Relaxed structures: La2NiO4

Hydrostatic pressure was applied to La2NiO4. The atoms and the lattice relaxed at each pressure.

La2NiO4 (Cmce), at 2.5 GPa, spin-polarized, relaxed in PBEsol (VASP):
{"group": "Cmce", "cell": {"a": 5.289, "b": 12.722, "c": 5.294}, "sites": [["La", "8f", 0, 0.1369, 0.5021], ["Ni", "4a", 0, 0, 0], ["O", "8e", 0.25, 0.0019, 0.25], ["O", "8f", 0, 0.1798, 0.9908]]}

La2NiO4 (Cmce), at 5 GPa, spin-polarized, relaxed in PBEsol (VASP):
{"group": "Cmce", "cell": {"a": 5.266, "b": 12.669, "c": 5.266}, "sites": [["La", "8f", 0, 0.137, 0.4999], ["Ni", "4a", 0, 0, 0], ["O", "8e", 0.25, 0.0001, 0.75], ["O", "8f", 0, 0.1796, 0.0003]]}

La2NiO4 (Cmce), at 10 GPa, spin-polarized, relaxed in PBEsol (VASP):
{"group": "Cmce", "cell": {"a": 5.222, "b": 12.571, "c": 5.222}, "sites": [["La", "8f", 0, 0.1371, 0.5], ["Ni", "4a", 0, 0, 0], ["O", "8e", 0.25, 0, 0.75], ["O", "8f", 0, 0.1791, 0.9999]]}
